Crystal record: Sn5STe4 (I4/mmm)

This crystal was built from Pb5STe4 (I4/mmm; itself made from Pb5SeTe4 by substitution) by replacing Pb by Sn.

Method
VASP relaxed the cell in PBE, with PBE PAW potentials (S, Sn_d, Te), a 450 eV cutoff, Gaussian smearing of 0.1 eV. A copy was also relaxed with the machine-learned potential PET-OMat-S.

Computing times, on virtual CPUs of a shared server
Method | k-points | One run
PBE (VASP) | 7×7×7 | 1.8 min on 16 CPUs
PET-OMat-S | n/a | under 1 s on 1 CPU
One run is the wall time to compute the 10-atom cell from scratch, at fixed geometry with those k-points, plus any analysis of its bands, orbitals and charges, which differs between methods.

A machine-learned potential finds that this structure, once disturbed, distorts and gains at least 19 meV per atom. The formation energy's elemental references include the S8 molecule.

Properties
Formation energy (eV/atom): PBE gives −0.278, PET-OMat-S gives −0.293
Volume per atom (Å³): PBE gives 31.44, PET-OMat-S gives 31.40
Bulk modulus (GPa): PET-OMat-S gives 36
Shear modulus (GPa): PET-OMat-S gives 21
Debye temperature from elasticity (K): PET-OMat-S gives 198
Highest TO phonon at Γ (cm⁻¹): PET-OMat-S gives 169

It has no band gap in PBE.

Stability
The polar vibrations of monochalcogenides of Ge, Sn or Pb are sensitive to the pseudopotential, the basis and, with a narrow gap or none, the k-mesh. Under one functional, two programs can differ on them by tens of cm⁻¹, and even on whether the cell is stable, so a difference between methods needn't come from the functional. At 0 K, local-orbital AM05 in the program SIESTA finds it unstable, with imaginary vibration at the zone centre (down to 89i cm⁻¹).

Structure
{"space_group": "I4/mmm (No. 139)", "abc_angstrom": [4.471, 4.471, 31.464], "angles": [90, 90, 90], "sites": [["S", "2b", 0, 0, 0.5], ["Te", "4e", 0, 0, 0.0994], ["Te", "4e", 0, 0, 0.3022], ["Sn", "4e", 0, 0, 0.2018], ["Sn", "4e", 0, 0, 0.4084], ["Sn", "2a", 0, 0, 0]]}